Crystal record: Rb2InGaH4 (Amm2)

Rb2InGaH4 was built from KGaH2 (Cmcm) by replacing 50% of the Ga by In in an ordered pattern, then replacing K by Rb.

Method
We optimised the atoms and lattice with plane-wave r2SCAN in our DFT code, keeping the symmetry. We then ran the hybrid HSE06 (VASP) on the result. For comparison we relaxed it with PBEsol (our DFT code) and the machine-learned potential PET-OMAD-S+D3(BJ).

Computing times, on virtual CPUs of a shared AMD EPYC server
Method | k-points | One run
r2SCAN (our DFT code) | 5×5×6 | 55 s on 1 CPU
PBEsol (our DFT code) | 5×5×6 | 25 s on 1 CPU
r2SCAN+D4 (our DFT code) | 5×5×6 | 82 s on 2 CPUs
HISS (our DFT code) | 3×3×3 | 37 s on 1 CPU
HSE06 (VASP) | 3×3×3 | not given
PET-OMAD-S+D3(BJ) | n/a | under 1 s on 1 CPU
One run is the wall time to compute the 8-atom cell from scratch, at fixed geometry with those k-points, plus any analysis of its bands, orbitals and charges, which differs between methods.

Structure
data_Rb2InGaH4
_symmetry_space_group_name_H-M 'Amm2'
_symmetry_Int_Tables_number 38
_cell_length_a 4.844
_cell_length_b 5.751
_cell_length_c 12.584
_cell_angle_alpha 90
_cell_angle_beta 90
_cell_angle_gamma 90
loop_
_atom_site_label
_atom_site_fract_x
_atom_site_fract_y
_atom_site_fract_z
H1 0.5 0.2367 0.3578
H2 0 0.2827 0.1372
Rb1 0.5 0 0.1496
Rb2 0 0 0.8521
In1 0.5 0 0.4555
Ga1 0 0 0.5529

Rb has 6 H at 2.86 to 2.98 Å.

Properties
Property | r2SCAN | HSE06 | PBEsol | PET-OMAD-S+D3(BJ)
Band gap (eV) | 1.18 | 1.59 | 0.95 | n/a
Formation energy (eV/atom) | −0.267 | n/a | −0.199 | −0.215
Volume per atom (Å³) | 21.91 | n/a | 21.18 | 19.78
Bulk modulus (GPa) | n/a | n/a | 18 | 19
Harmonic-mean electron mass (m_e) | 0.133 | n/a | 0.121 | n/a
Shear modulus (GPa) | n/a | n/a | 10 | 10

In r2SCAN the valence edge is mainly Ga p and In p. TASK in the program GPAW has no result, as it didn't converge within the allowed steps.

Stability
At 0 K, r2SCAN finds no imaginary vibration at the zone centre.